Monoclinic ScIn3Ga2P6 from first principles

ScIn3Ga2P6 was modelled from ScIn3Al2N6 (Cm; itself made from AlN by substitution) by replacing Al by Ga, then replacing N by P.

Method
Structure relaxed by PBEsol in the program VASP. Relaxed separately: the machine-learned potential PET-OMAD-S+D3(BJ).

Computing times, on virtual CPUs of a shared server
Method | k-points | One run
PBEsol (VASP) | 6×6×3 | 3.3 min on 4 CPUs
PET-OMAD-S+D3(BJ) | n/a | under 1 s on 1 CPU
One run is the wall time to compute the 12-atom cell from scratch, at fixed geometry with those k-points, plus any analysis of its bands, orbitals and charges, which differs between methods.

The formation energy's elemental references include orthorhombic P.

Structure
The crystal is monoclinic (Cm). Its primitive cell in extended XYZ format, in Å:
12
Lattice="0 -4.034 0 7.4902 2.017 -0.1608 -2.6173 0 9.4183" pbc="T T T"
P 2.084 -2.017 5.488
P -1.548 0 6.196
P 0.392 0 2.574
P 4.211 0 2.942
P 3.624 0 8.424
P 0.146 -2.017 9.244
Ga 2.183 0 4.16
Ga 3.841 -2.017 7.123
Sc 4.1 0 0.418
In -0.149 -2.017 6.74
In 5.6 -2.017 3.552
In 0.531 -2.017 1.021

Sc has 4 P at 2.49 to 2.56 Å; In has 4 P at 2.51 to 2.57 Å; Ga has 4 P at 2.37 to 2.42 Å.

Properties
Property | PBEsol | PET-OMAD-S+D3(BJ)
Band gap (eV) | 0.95 | n/a
Formation energy (eV/atom) | −0.344 | −0.307
Volume per atom (Å³) | 23.57 | 22.94
Bulk modulus (GPa) | n/a | 72
Harmonic-mean electron mass (m_e) | 0.120 | n/a
Harmonic-mean hole mass (m_e) | 0.26 | n/a

In PBEsol the gap is direct; the valence edge is mainly P p; the conduction edge is mainly Ga s and P s. The tight-binding model GFN1-xTB has no result, as it failed a test of convergence.

Stability
At 0 K, PET-OMAD-S+D3(BJ) finds no imaginary vibration in a supercell of 24 atoms.